Relaxed structures: IrPdGe

One point defect at a time was put into IrPdGe: Pd vacancy; Ir vacancy; Pd-on-Ir antisite. The perfect cell has 24 atoms. Its lattice was held, and the atoms relaxed.

A neutral Pd vacancy in IrPdGe (P4/nmm), 24-atom cell, relaxed in PBE (Quantum ESPRESSO):
{"group": "I4mm", "cell": {"a": 7.798, "c": 12.657}, "sites": [["Ge", "2a", 0, 0, 0.1405], ["Ge", "2a", 0, 0, 0.6155], ["Ge", "4b", 0, 0.5, 0.1229], ["Ge", "8c", 0.2451, 0.2451, 0.8763], ["Ir", "8d", 0, 0.2453, 0.0072], ["Ir", "8d", 0, 0.253, 0.494], ["Pd", "2a", 0, 0, 0.8137], ["Pd", "4b", 0, 0.5, 0.3132], ["Pd", "8c", 0.2298, 0.2298, 0.6835]]}

A neutral Ir vacancy in IrPdGe (P4/nmm), 24-atom cell, relaxed in PBE (Quantum ESPRESSO):
{"group": "I-4m2", "cell": {"a": 7.798, "c": 12.657}, "sites": [["Ge", "8i", 0, 0.2299, 0.1219], ["Ge", "8i", 0, 0.2628, 0.6175], ["Ir", "2b", 0, 0, 0.5], ["Ir", "4f", 0, 0.5, 0.0177], ["Ir", "8g", 0.243, 0.243, 0], ["Pd", "8i", 0, 0.2342, 0.3146], ["Pd", "8i", 0, 0.2499, 0.8119]]}

A neutral Pd-on-Ir antisite in IrPdGe (P4/nmm), 24-atom cell, relaxed in PBE (Quantum ESPRESSO):
{"group": "I-4m2", "cell": {"a": 7.798, "c": 12.657}, "sites": [["Ge", "8i", 0, 0.2335, 0.8703], ["Ge", "8i", 0, 0.2555, 0.378], ["Ir", "2c", 0, 0.5, 0.25], ["Ir", "4e", 0, 0, 0.2662], ["Ir", "8h", 0.2486, 0.2514, 0.25], ["Pd", "2d", 0, 0.5, 0.75], ["Pd", "8i", 0, 0.2487, 0.0627], ["Pd", "8i", 0, 0.2828, 0.568]]}
